AuB4 (R-3m)

This crystal was derived from NiB4 (R-3m) by replacing Ni by Au.

Method
The geometry is from r2SCAN (our DFT code, 500 eV cutoff) under symmetry constraints. Values from the hybrid HSE06 (our DFT code) follow a separate relaxation.

Computing times, on virtual CPUs of a shared AMD EPYC server
Method | k-points | One run
r2SCAN (our DFT code) | 14×14×14 | 48 s on 1 CPU
r2SCAN (VASP) | 14×14×14 | not given
r2SCAN (our DFT code, second run) | 14×14×14 | 24 s on 1 CPU
TM (VASP) | 14×14×14 | not given
HSE06 (our DFT code) | 11×11×11 | 30 s on 4 CPUs
HISS+SOC (our DFT code) | 11×11×11 | 67 s on 12 CPUs
One run is the wall time to compute the 5-atom cell from scratch, at fixed geometry with those k-points, plus any analysis of its bands, orbitals and charges, which differs between methods.

A machine-learned potential finds that this structure, once disturbed, distorts and gains at least 93 meV per atom. The plasma energy is the unscreened one, from the bands' slopes on the Fermi surface, which was sampled on a fine grid of its own, and not on the k-mesh. It is not the plasmon's energy, which is shifted by transitions between bands. Among metals that have been measured, Drude fits to optical data mostly come within 10% of such values for simple and noble metals. They are up to about 40% lower for transition metals and their compounds, and lower still for strongly correlated ones. The mean over directions is a root mean square. Spin-orbit coupling can matter with Au: in tests on metals with 5d elements, it lowered the plasma energy by 5% typically and 17% at most. The product ρλ of resistivity and mean free path follows from the Fermi surface alone, which was sampled on a fine grid of its own, and not on the k-mesh. It assumes one mean free path λ for all electrons, and gives neither ρ nor λ by itself. The smaller it is, the less resistivity a thin film's or wire's surfaces add. As a guide to real films it is rough: among metals that have been measured, fits to resistivity against thickness match it for some, and are larger for most, at times tenfold. The mean over directions is a harmonic one. Spin-orbit coupling can matter with Au: in tests on W and Pt, it raised ρλ by 10 to 25%. HSE06 tends to make a metal's bands too wide and its moments too large, so a GGA is often nearer to measurement.

Properties
Formation energy (eV/atom): r2SCAN gives 0.589, HSE06 gives 0.623
Volume per atom (Å³): r2SCAN gives 8.79, HSE06 gives 8.68
Drude plasma energy (mean over directions), in eV: r2SCAN gives 5.33
Resistivity times mean free path, ρλ (mean over directions), in 10⁻¹⁶ Ω m²: r2SCAN gives 11.5

It has no band gap in r2SCAN. It has none in HSE06 or HISS+SOC either. The machine-learned potential MACE-MPA-0 disagrees on the formation energy, giving 0.341 eV/atom.

Stability
At 0 K, PBEsol in our DFT code finds it unstable against strain. In r2SCAN it is unstable against its elements.

Structure
data_AuB4
_symmetry_space_group_name_H-M 'R-3m'
_symmetry_Int_Tables_number 166
_cell_length_a 2.929
_cell_length_b 2.929
_cell_length_c 17.754
_cell_angle_alpha 90
_cell_angle_beta 90
_cell_angle_gamma 120
loop_
_atom_site_label
_atom_site_fract_x
_atom_site_fract_y
_atom_site_fract_z
B1 0 0 0.1403
B2 0 0 0.2358
Au1 0 0 0